Y3LiAl3Ge2 (P-62m)

This crystal was modelled from Y3AgAl3Ge2 (P-62m) by replacing Ag by Li.

Method
Structure relaxed by r2SCAN in a DFT program. Relaxed separately: PBEsol.

Computing times, on virtual CPUs of a shared Intel Xeon server
Method | k-points | One run
r2SCAN | 6×6×8 | 85 s on 1 CPU
PBEsol | 6×6×8 | 76 s on 1 CPU
r2SCAN+SOC | 6×6×8 | 96 s on 16 CPUs
HSE06 | 6×6×8 | 1.7 min on 6 CPUs
HSE03 | 6×6×8 | 85 s on 6 CPUs
One run is the wall time to compute the 9-atom cell from scratch, at fixed geometry with those k-points, plus any analysis of its bands, orbitals and charges, which differs between methods.

The resistivity is only the part that phonons cause in a perfect, ordered crystal, by the Boltzmann equation with harmonic phonons and no thermal expansion. In tests, half of 74 compounds measured 1.1 to 2 times r2SCAN's value, or 1.2 to 2.1 times PBEsol's, in part from their defects. A quarter measured more, carbides often several times as much, and a few about a third less than was computed. The mean over directions is the inverse of the mean conductivity, and is near a polycrystal's value.

Structure
The crystal is hexagonal (P-62m). Its primitive cell in JSON:
{"lattice_angstrom": [[7.0049, 0.0, 0.0], [-3.5025, 6.0664, 0.0], [0.0, 0.0, 4.2355]], "species": ["Al", "Al", "Al", "Ge", "Ge", "Y", "Y", "Y", "Li"], "fractional": [[0.7599, 0.0, 0.5], [0.2401, 0.2401, 0.5], [0.0, 0.7599, 0.5], [0.3333, 0.6667, 0.5], [0.6667, 0.3333, 0.5], [0.4053, 0.0, 0.0], [0.5947, 0.5947, 0.0], [0.0, 0.4053, 0.0], [0.0, 0.0, 0.0]]}

Properties
Formation energy (eV/atom): r2SCAN gives −0.683, PBEsol gives −0.661
Volume per atom (Å³): r2SCAN gives 20.00, PBEsol gives 19.51
Resistivity from phonons at 300 K (mean over directions), in μΩ cm: r2SCAN gives 34.4, PBEsol gives 33.8
Bulk modulus (GPa): PBEsol gives 79

It has no band gap in r2SCAN. It has none in HSE06 or HSE03 either.

Stability
At 0 K, r2SCAN finds no imaginary vibration in a supercell of 108 atoms.